AsNbSe2Te2 (P-6m2)

AsNbSe2Te2 was modelled from BiNbSe2Te2 (P-6m2; itself made from MoTe2 by substitution) by replacing Bi by As.

PBE+D3(BJ): plane-wave DFT (VASP), gave the structure

Computing times, on virtual CPUs of a shared server
Method | k-points | One run
PBE+D3(BJ) (VASP) | 13×13×3 | 4 min on 1 CPU
One run is the wall time to compute the 6-atom cell from scratch, at fixed geometry with those k-points, plus any analysis of its bands, orbitals and charges, which differs between methods.

A machine-learned potential finds that this structure, once disturbed, distorts and gains at least 29 meV per atom. The density of states is a broadened average over interpolated bands, and can be 20% or more from the value at the Fermi level itself.

The crystal is hexagonal (P-6m2). Its primitive cell in extended XYZ format, in Å:
6
Lattice="3.4942 0 0 -1.7471 3.0261 0 0 0 13.3951" pbc="T T T"
Se 0 2.017 11.743
Se 0 2.017 1.652
Nb 0 0 0
Te 0 0 4.682
Te 0 0 8.713
As 0 2.017 6.698

Formation energy (eV/atom): PBE+D3(BJ) gives −0.334
Volume per atom (Å³): PBE+D3(BJ) gives 23.61
Density of states at E_F (states/eV per atom): PBE+D3(BJ) gives 0.71

It has no band gap in PBE+D3(BJ), and the states at the Fermi level are mainly Nb d and Te p.